Relaxed structures: BaNi2As2

Biaxial strain was applied to BaNi2As2 in the (001) plane. Positive strain is tensile. Indices refer to the conventional cell of the ordered crystal (C2/m). The atoms and the rest of the lattice relaxed, so that the only stress is the imposed one.

BaNi2As2 (C2/m), relaxed in PBEsol (VASP):
{"group": "C2/m", "cell": {"a": 12.01, "b": 4.111, "c": 4.145, "beta": 109.39}, "sites": [["As", "4i", 0.1546, 0.5, 0.6266], ["Ba", "2a", 0, 0, 0], ["Ni", "4i", 0.2483, 0, 0.7874]]}

BaNi2As2 (C2/m), -1.6% biaxial strain in the (001) plane, relaxed in PBEsol (VASP):
{"group": "C2/m", "cell": {"a": 11.816, "b": 4.045, "c": 4.188, "beta": 109.12}, "sites": [["As", "4i", 0.1539, 0.5, 0.6221], ["Ba", "2a", 0, 0, 0], ["Ni", "4i", 0.2496, 0, 0.7958]]}

BaNi2As2 (C2/m), -0.8% biaxial strain in the (001) plane, relaxed in PBEsol (VASP):
{"group": "C2/m", "cell": {"a": 11.912, "b": 4.078, "c": 4.166, "beta": 109.25}, "sites": [["As", "4i", 0.1543, 0.5, 0.6243], ["Ba", "2a", 0, 0, 0], ["Ni", "4i", 0.2489, 0, 0.7917]]}

BaNi2As2 (C2/m), +0.8% biaxial strain in the (001) plane, relaxed in PBEsol (VASP):
{"group": "C2/m", "cell": {"a": 12.106, "b": 4.144, "c": 4.125, "beta": 109.55}, "sites": [["As", "4i", 0.155, 0.5, 0.6289], ["Ba", "2a", 0, 0, 0], ["Ni", "4i", 0.2477, 0, 0.7828]]}

BaNi2As2 (C2/m), +1.6% biaxial strain in the (001) plane, relaxed in PBEsol (VASP):
{"group": "C2/m", "cell": {"a": 12.196, "b": 4.177, "c": 4.105, "beta": 109.63}, "sites": [["As", "4i", 0.1553, 0.5, 0.6791], ["Ba", "2a", 0, 0, 0], ["Ni", "4i", 0.2473, 0, 0.7167]]}

BaNi2As2 (C2/m), +1.6% biaxial strain in the (001) plane, other dimensions held, relaxed in PBEsol (VASP):
{"group": "C2/m", "cell": {"a": 12.202, "b": 4.177, "c": 4.153, "beta": 109.69}, "sites": [["As", "4i", 0.1569, 0.5, 0.628], ["Ba", "2a", 0, 0, 0], ["Ni", "4i", 0.2473, 0, 0.7856]]}
